Crystal record: TaZrN2 (P-6)

This crystal was built from TaVN2 (P-6; itself made from TaN by substitution) by replacing V by Zr.

We optimised the atoms and lattice with plane-wave PBEsol in VASP, keeping the symmetry. For comparison we relaxed it with the machine-learned potential PET-OMAD-S.

Computing times, on virtual CPUs of a shared server
Method | k-points | One run
PBEsol (VASP) | 7×7×6 | 3.9 min on 1 CPU
PET-OMAD-S | n/a | under 1 s on 1 CPU
One run is the wall time to compute the 12-atom cell from scratch, at fixed geometry with those k-points, plus any analysis of its bands, orbitals and charges, which differs between methods.

The density of states is a broadened average over interpolated bands, and can be 20% or more from the value at the Fermi level itself.

Property | Method and value
Formation energy (eV/atom) | PBEsol gives −1.496, PET-OMAD-S gives −1.509
Volume per atom (Å³) | PBEsol gives 11.91, PET-OMAD-S gives 11.85
Bulk modulus (GPa) | PET-OMAD-S gives 257
Density of states within 0.4 eV of E_F (states/eV per atom) | PBEsol gives 0.40

It has no band gap in PBEsol, and the states at the Fermi level are mainly Ta d and Zr d.

At 0 K, PET-OMAD-S finds no imaginary vibration in a supercell of 48 atoms.

The crystal is hexagonal, P-6 (No. 174), with a = 5.281 Å, c = 5.921 Å. Its sites are N 6l (0.0055, 0.4095, 0.256); Zr 2g (0, 0, 0.253), 1e (2/3, 1/3, 0); Ta 1c (1/3, 2/3, 0), 1d (1/3, 2/3, 1/2), 1f (2/3, 1/3, 1/2).